Relaxed structures: TlPbCl2Br

Hydrostatic pressure was applied to TlPbCl2Br. The atoms and the lattice relaxed at each pressure.

TlPbCl2Br (started in Pmma), at 1.5 GPa, relaxed in PBEsol (VASP):
{"group": "P2_1/m", "cell": {"a": 3.955, "b": 14.369, "c": 5.765, "beta": 90.14}, "sites": [["Br", "2d", 0.5, 0, 0.5], ["Cl", "4f", 0.0001, 0.6411, 0.0326], ["Pb", "2b", 0.5, 0, 0], ["Tl", "2e", 0.4988, 0.25, 0.6483]]}

TlPbCl2Br (started in Pmma), at 3 GPa, relaxed in PBEsol (VASP):
{"group": "P2_1/m", "cell": {"a": 3.823, "b": 14.222, "c": 5.677, "beta": 90.22}, "sites": [["Br", "2d", 0.5, 0, 0.5], ["Cl", "4f", 0.0001, 0.6441, 0.0313], ["Pb", "2b", 0.5, 0, 0], ["Tl", "2e", 0.4983, 0.25, 0.6266]]}

TlPbCl2Br (started in Pmma), at 6 GPa, relaxed in PBEsol (VASP):
{"group": "P2_1/m", "cell": {"a": 3.538, "b": 15.085, "c": 4.728, "beta": 90.05}, "sites": [["Br", "2c", 0, 0, 0.5], ["Cl", "4f", 0.0001, 0.652, 0], ["Pb", "2b", 0.5, 0, 0], ["Tl", "2e", 0.499, 0.25, 0.5004]]}
